Relaxed structures: In3S4

In In3S4, one In atom in 12 (4-fold site) was replaced by Al, Fe or Bi. All runs used one cell of 28 atoms, in which the atoms and the lattice relaxed.

In3S4 (I41/amd), relaxed in r2SCAN+rVV10:
{"group": "I4_1/amd", "origin": 2, "cell": {"a": 7.776, "c": 10.998}, "sites": [["In", "4a", 0, 0.25, 0.875], ["In", "8d", 0, 0, 0.5], ["S", "16h", 0, 0.0162, 0.258]]}

Al substituting for In (4-fold site) in In3S4 (I41/amd), 1 in 12, relaxed in r2SCAN:
{"group": "P-4m2", "cell": {"a": 7.665, "c": 11.363}, "sites": [["Al", "1c", 0.5, 0.5, 0.5], ["In", "1a", 0, 0, 0], ["In", "2g", 0, 0.5, 0.752], ["In", "4j", 0, 0.2583, 0.3856], ["In", "4k", 0.2507, 0.5, 0.1374], ["S", "4j", 0, 0.2359, 0.6133], ["S", "4j", 0, 0.2742, 0.1626], ["S", "4k", 0.2608, 0.5, 0.3795], ["S", "4k", 0.2623, 0.5, 0.8911]]}

Al substituting for In (4-fold site) in In3S4 (I41/amd), 1 in 12, relaxed in PBEsol:
{"group": "P-4m2", "cell": {"a": 7.636, "c": 11.225}, "sites": [["Al", "1c", 0.5, 0.5, 0.5], ["In", "1a", 0, 0, 0], ["In", "2g", 0, 0.5, 0.7518], ["In", "4j", 0, 0.2587, 0.3848], ["In", "4k", 0.2505, 0.5, 0.1357], ["S", "4j", 0, 0.2345, 0.615], ["S", "4j", 0, 0.2724, 0.1579], ["S", "4k", 0.2595, 0.5, 0.3782], ["S", "4k", 0.2627, 0.5, 0.8911]]}

Al substituting for In (4-fold site) in In3S4 (I41/amd), 1 in 12, relaxed in r2SCAN+rVV10:
{"group": "P-4m2", "cell": {"a": 7.616, "c": 11.338}, "sites": [["Al", "1c", 0.5, 0.5, 0.5], ["In", "1a", 0, 0, 0], ["In", "2g", 0, 0.5, 0.7522], ["In", "4j", 0, 0.2588, 0.3855], ["In", "4k", 0.2501, 0.5, 0.1368], ["S", "4j", 0, 0.2369, 0.6135], ["S", "4j", 0, 0.2719, 0.162], ["S", "4k", 0.2608, 0.5, 0.8918], ["S", "4k", 0.2615, 0.5, 0.3786]]}

Fe substituting for In (4-fold site) in In3S4 (I41/amd), 1 in 12, spin-polarized, relaxed in r2SCAN:
{"group": "P-4m2", "cell": {"a": 7.719, "c": 10.895}, "sites": [["Fe", "1c", 0.5, 0.5, 0.5], ["In", "1a", 0, 0, 0], ["In", "2g", 0, 0.5, 0.7475], ["In", "4j", 0, 0.2629, 0.3796], ["In", "4k", 0.2535, 0.5, 0.1352], ["S", "4j", 0, 0.2285, 0.6201], ["S", "4j", 0, 0.269, 0.1346], ["S", "4k", 0.2472, 0.5, 0.3756], ["S", "4k", 0.2637, 0.5, 0.8863]]}

Fe substituting for In (4-fold site) in In3S4 (I41/amd), 1 in 12, spin-polarized, relaxed in PBEsol:
{"group": "P-4m2", "cell": {"a": 7.639, "c": 10.871}, "sites": [["Fe", "1c", 0.5, 0.5, 0.5], ["In", "1a", 0, 0, 0], ["In", "2g", 0, 0.5, 0.7473], ["In", "4j", 0, 0.266, 0.381], ["In", "4k", 0.2542, 0.5, 0.1374], ["S", "4j", 0, 0.2281, 0.6199], ["S", "4j", 0, 0.269, 0.1373], ["S", "4k", 0.2562, 0.5, 0.3781], ["S", "4k", 0.2625, 0.5, 0.8883]]}

Fe substituting for In (4-fold site) in In3S4 (I41/amd), 1 in 12, spin-polarized, relaxed in r2SCAN+rVV10:
{"group": "P-4m2", "cell": {"a": 7.688, "c": 10.833}, "sites": [["Fe", "1c", 0.5, 0.5, 0.5], ["In", "1a", 0, 0, 0], ["In", "2g", 0, 0.5, 0.7473], ["In", "4j", 0, 0.2631, 0.3797], ["In", "4k", 0.2536, 0.5, 0.1352], ["S", "4j", 0, 0.2283, 0.6207], ["S", "4j", 0, 0.2684, 0.1339], ["S", "4k", 0.2477, 0.5, 0.376], ["S", "4k", 0.2631, 0.5, 0.8862]]}

Bi substituting for In (4-fold site) in In3S4 (I41/amd), 1 in 12, relaxed in r2SCAN:
{"group": "P-4m2", "cell": {"a": 7.749, "c": 11.4}, "sites": [["Bi", "1c", 0.5, 0.5, 0.5], ["In", "1a", 0, 0, 0], ["In", "2g", 0, 0.5, 0.7493], ["In", "4j", 0, 0.2474, 0.3706], ["In", "4k", 0.2476, 0.5, 0.1193], ["S", "4j", 0, 0.2388, 0.6118], ["S", "4j", 0, 0.2591, 0.1316], ["S", "4k", 0.228, 0.5, 0.3486], ["S", "4k", 0.263, 0.5, 0.8877]]}

Bi substituting for In (4-fold site) in In3S4 (I41/amd), 1 in 12, relaxed in PBEsol:
{"group": "P-4m2", "cell": {"a": 7.716, "c": 11.311}, "sites": [["Bi", "1c", 0.5, 0.5, 0.5], ["In", "1a", 0, 0, 0], ["In", "2g", 0, 0.5, 0.7495], ["In", "4j", 0, 0.2469, 0.371], ["In", "4k", 0.2476, 0.5, 0.1195], ["S", "4j", 0, 0.2383, 0.6115], ["S", "4j", 0, 0.2599, 0.1325], ["S", "4k", 0.2274, 0.5, 0.3501], ["S", "4k", 0.264, 0.5, 0.8872]]}

Bi substituting for In (4-fold site) in In3S4 (I41/amd), 1 in 12, relaxed in r2SCAN+rVV10:
{"group": "P-4m2", "cell": {"a": 7.688, "c": 11.416}, "sites": [["Bi", "1c", 0.5, 0.5, 0.5], ["In", "1a", 0, 0, 0], ["In", "2g", 0, 0.5, 0.7491], ["In", "4j", 0, 0.2476, 0.3705], ["In", "4k", 0.2475, 0.5, 0.119], ["S", "4j", 0, 0.2404, 0.6106], ["S", "4j", 0, 0.2573, 0.1322], ["S", "4k", 0.2297, 0.5, 0.347], ["S", "4k", 0.2615, 0.5, 0.8884]]}
